Relaxed structures: Sn2Ge2SSe7

In Sn2Ge2SSe7, one Ge atom in 4 (next to 6 Se) was replaced by B, Al or In. All runs used one cell of 24 atoms, in which the atoms and the lattice relaxed.

Sn2Ge2SSe7 (P1), relaxed in HSE06+D3(BJ) (our DFT code):
24
Lattice="0.0008 7.2978 -0.0025 -1.5381 -3.6511 6.1441 12.2291 -1.8229 -0.0565" pbc="T T T"
Sn 0.006 -0.001 0.021
Se 4.541 1.826 0
Sn 0.006 3.648 0.019
Se 4.541 5.475 -0.001
Sn 5.774 0.001 1.483
Se 1.218 1.823 1.516
Sn 5.775 3.65 1.482
Se 1.219 5.472 1.515
Se 10.222 -1.822 1.7
Se 10.223 1.827 1.699
Ge 11.432 -3.649 3.032
Se 6.977 -1.825 3
Ge 11.432 0 3.031
Se 6.978 1.824 2.999
Se 3.786 0.001 3.247
Se 3.787 3.65 3.245
Se 0.435 -0.003 4.389
Se 0.435 3.646 4.387
Se 9.467 -3.649 4.626
Ge 4.985 -1.825 4.577
Se 9.468 0 4.625
Ge 4.986 1.824 4.576
S 6.072 -3.652 5.856
S 6.072 -0.003 5.854

Sn2Ge2SSe7 (P1), relaxed in LDA (CP2K):
24
Lattice="0.005 7.3494 0.0023 -1.5508 -3.6738 6.1742 12.0647 -1.8286 -0.1205" pbc="T T T"
Sn 0.002 0 0.024
Se 4.465 1.842 -0.027
Sn 0.005 3.675 0.026
Se 4.468 5.517 -0.026
Sn 5.699 0.004 1.455
Se 1.21 1.837 1.531
Sn 5.701 3.679 1.457
Se 1.212 5.512 1.532
Se 10.029 -1.829 1.636
Se 10.032 1.845 1.637
Ge 11.234 -3.665 2.984
Se 6.916 -1.833 2.968
Ge 11.237 0.009 2.985
Se 6.918 1.841 2.969
Se 3.705 0.005 3.233
Se 3.708 3.68 3.234
Se 0.421 0.001 4.408
Se 0.423 3.676 4.409
Se 9.271 -3.665 4.603
Ge 4.913 -1.832 4.567
Se 9.274 0.01 4.604
Ge 4.916 1.843 4.568
S 6.005 -3.669 5.858
S 6.008 0.005 5.859

Al substituting for Ge (next to 6 Se) in Sn2Ge2SSe7 (P1), 1 in 4, relaxed in r2SCAN+D3(BJ) (our DFT code):
24
Lattice="0.002 7.3382 0.0003 -1.5442 -3.6693 6.1831 12.7646 -1.8314 0.0547" pbc="T T T"
Sn -0.001 0.001 0.016
Sn 0 3.668 0.016
Se 4.787 1.837 0.064
Se 4.796 5.505 0.064
Se 1.26 1.834 1.526
Se 1.238 5.503 1.522
Sn 6.043 0.001 1.551
Sn 6.043 3.673 1.551
Se 10.743 -1.83 1.826
Se 10.744 1.835 1.827
Se 7.271 -1.834 3.077
Se 7.268 1.838 3.077
Al 11.971 -3.666 3.155
Ge 11.963 0.003 3.158
Se 4.031 -0.001 3.326
Se 4.028 3.672 3.322
Se 0.447 0.006 4.413
Se 0.448 3.663 4.413
Ge 5.25 -1.837 4.671
Ge 5.249 1.839 4.674
Se 9.976 -3.666 4.756
Se 9.949 0.003 4.756
S 6.35 -3.663 5.954
S 6.356 -0.002 5.957

Al substituting for Ge (next to 6 Se) in Sn2Ge2SSe7 (P1), 1 in 4, relaxed in rVV10 (our DFT code) (doubtful: it relaxed to a cell whose proportions differ from the given one's by over 8%):
24
Lattice="-0.0002 7.6546 -0.0008 -1.5476 -3.8279 6.4515 11.9168 -1.914 -0.1637" pbc="T T T"
Sn 0.003 0.003 0.02
Se 4.335 1.915 -0.028
Sn 0.001 3.823 0.019
Se 4.356 5.739 -0.029
Sn 5.625 -0.003 1.49
Sn 5.629 3.83 1.488
Se 1.258 1.914 1.57
Se 1.214 5.741 1.574
Se 9.877 -1.937 1.703
Se 9.876 1.932 1.708
Se 6.883 -1.918 3.069
Ge 11.088 -0.003 3.08
Se 6.876 1.917 3.07
Al 11.101 3.826 3.068
Se 3.599 -0.002 3.362
Se 3.593 3.833 3.355
Se 0.425 -0.018 4.573
Se 0.427 3.842 4.575
Se 9.143 -3.83 4.764
Ge 4.835 -1.921 4.779
Se 9.094 -0.001 4.783
Ge 4.827 1.929 4.781
S 5.948 -3.819 6.108
S 5.963 -0.012 6.112

Al substituting for Ge (next to 6 Se) in Sn2Ge2SSe7 (P1), 1 in 4, relaxed in HSE06+D3(BJ) (our DFT code):
24
Lattice="0.0071 7.1913 0.007 -1.537 -3.5912 6.1405 12.3048 -1.7857 -0.0415" pbc="T T T"
Sn 0.012 0.001 0.018
Se 4.564 1.806 0.003
Sn 0.014 3.593 0.021
Se 4.578 5.402 0.012
Sn 5.808 0.007 1.494
Se 1.269 1.794 1.534
Sn 5.808 3.605 1.497
Se 1.248 5.389 1.534
Se 10.296 -1.775 1.705
Se 10.3 1.811 1.708
Se 7.035 -1.792 3.012
Ge 11.494 0.015 3.036
Se 7.033 1.808 3.014
Al 11.511 3.611 3.039
Se 3.825 0.006 3.266
Se 3.822 3.606 3.265
Se 0.438 0.011 4.383
Se 0.442 3.583 4.385
Se 9.526 -3.577 4.628
Ge 5.036 -1.794 4.596
Se 9.498 0.019 4.636
Ge 5.037 1.808 4.605
S 6.116 -3.581 5.867
S 6.125 0.008 5.876

Al substituting for Ge (next to 6 Se) in Sn2Ge2SSe7 (P1), 1 in 4, relaxed in LDA (CP2K) (doubtful: it relaxed to a cell whose proportions differ from the given one's by over 8%):
24
Lattice="-0.0014 7.3979 -0.0012 -1.525 -3.6997 6.2385 11.5644 -1.8519 -0.2079" pbc="T T T"
Sn 11.559 1.844 -0.193
Se 4.212 1.849 -0.058
Se 4.228 5.545 -0.057
Sn -0.003 0.003 0.015
Sn 5.454 -0.005 1.425
Sn 5.453 3.701 1.424
Se 1.21 1.85 1.525
Se 1.185 5.549 1.514
Se 9.561 -1.859 1.582
Se 9.559 1.849 1.585
Ge 10.741 -0.005 2.918
Al 10.756 3.694 2.907
Se 6.673 -1.854 2.959
Se 6.665 1.852 2.959
Se 3.483 -0.004 3.239
Se 3.473 3.703 3.231
Se 0.398 -0.001 4.425
Se 0.398 3.697 4.425
Se 8.832 -3.704 4.552
Ge 4.685 -1.858 4.598
Se 8.794 -0.004 4.56
Ge 4.677 1.861 4.602
S 5.771 -3.691 5.883
S 5.783 -0.01 5.887

In substituting for Ge (next to 6 Se) in Sn2Ge2SSe7 (P1), 1 in 4, relaxed in r2SCAN+D3(BJ) (our DFT code):
24
Lattice="-0.0035 7.4204 -0.0007 -1.5695 -3.7101 6.2172 12.8103 -1.8594 0.019" pbc="T T T"
Sn 0 0 0.015
Sn -0.002 3.71 0.015
Se 4.836 5.561 0.05
Se 4.82 1.854 0.051
Se 1.314 5.565 1.427
Sn 6.063 -0.003 1.544
Se 1.239 1.855 1.518
Sn 6.066 3.708 1.543
Se 10.735 -1.753 1.74
Se 10.734 1.743 1.741
In 11.995 -3.715 3.135
Se 7.272 -1.858 3.077
Ge 11.99 -0.005 3.138
Se 7.267 1.853 3.078
Se 4.047 -0.003 3.326
Se 4.043 3.711 3.319
Se 0.465 0.109 4.492
Se 0.465 3.601 4.492
Ge 5.249 -1.859 4.677
Ge 5.247 1.859 4.676
Se 9.98 -0.005 4.761
Se 9.907 -3.715 4.859
S 6.339 -3.704 5.965
S 6.348 -0.012 5.97

In substituting for Ge (next to 6 Se) in Sn2Ge2SSe7 (P1), 1 in 4, relaxed in rVV10 (our DFT code) (doubtful: it relaxed to a cell whose proportions differ from the given one's by over 8%):
24
Lattice="-0.0055 7.7549 -0.0023 -1.5955 -3.8782 6.4952 11.9135 -1.9471 -0.2622" pbc="T T T"
Se 4.327 1.937 -0.071
Se 4.358 5.809 -0.06
Sn 0.022 0.004 0.015
Sn 0.016 3.871 0.016
Se 9.815 -1.856 1.539
Sn 5.604 -0.001 1.466
Se 9.811 1.826 1.546
Sn 5.618 3.871 1.458
Se 1.315 5.815 1.478
Se 1.267 1.939 1.564
Se 6.848 -1.945 3.045
Ge 11.052 -0.013 2.998
In 11.052 3.866 2.971
Se 6.836 1.938 3.051
Se 3.569 -0.01 3.343
Se 3.564 3.887 3.329
Se 0.439 0.089 4.649
Se 0.44 3.782 4.647
Se 9.049 -0.012 4.731
Ge 4.763 1.959 4.746
Se 9.009 -3.887 4.809
Ge 4.795 -1.937 4.782
S 5.874 -3.865 6.103
S 5.904 -0.036 6.119

In substituting for Ge (next to 6 Se) in Sn2Ge2SSe7 (P1), 1 in 4, relaxed in HSE06+D3(BJ) (our DFT code):
24
Lattice="0.0131 7.3712 -0.0525 -1.5459 -3.7324 6.1436 12.3002 -1.8188 -0.0305" pbc="T T T"
Sn 0.004 0.005 0.01
Se 4.578 1.847 0.001
Sn 0.01 3.687 -0.015
Se 4.607 5.532 -0.026
Se 1.347 5.535 1.355
Sn 5.811 -0.002 1.49
Se 1.242 1.839 1.49
Sn 5.822 3.686 1.462
Se 10.243 1.755 1.628
Se 10.257 -1.726 1.67
In 11.502 -3.683 3.043
Se 7.008 -1.853 3.019
Ge 11.507 0.001 3.027
Se 7.011 1.836 2.992
Se 3.822 -0.015 3.246
Se 3.823 3.675 3.212
Se 0.491 0.066 4.426
Se 0.48 3.55 4.381
Ge 5.013 -1.869 4.584
Se 9.518 -0.012 4.614
Ge 5.025 1.827 4.563
Se 9.42 -3.706 4.745
S 6.111 -0.052 5.849
S 6.09 -3.721 5.869

In substituting for Ge (next to 6 Se) in Sn2Ge2SSe7 (P1), 1 in 4, relaxed in LDA (CP2K) (doubtful: it relaxed to a cell whose proportions differ from the given one's by over 8%):
24
Lattice="-0.0062 7.5026 0.0016 -1.573 -3.7487 6.2771 11.5293 -1.8853 -0.3153" pbc="T T T"
Se 4.194 1.871 -0.104
Se 4.211 5.621 -0.087
Sn 0.012 0.004 0.011
Sn 0.007 3.749 0.013
Se 9.474 -1.783 1.418
Sn 5.419 -0.003 1.395
Se 9.468 1.765 1.42
Sn 5.421 3.746 1.39
Se 1.271 5.627 1.43
Se 1.213 1.877 1.522
Ge 10.675 -0.01 2.825
In 10.678 3.743 2.805
Se 6.622 -1.883 2.927
Se 6.611 1.877 2.927
Se 3.44 -0.012 3.217
Se 3.432 3.756 3.208
Se 8.72 -0.008 4.496
Se 0.402 0.098 4.494
Se 0.401 3.654 4.491
Se 8.677 -3.756 4.575
Ge 4.627 -1.882 4.584
Ge 4.61 1.878 4.576
S 5.687 -3.744 5.869
S 5.705 -0.015 5.883
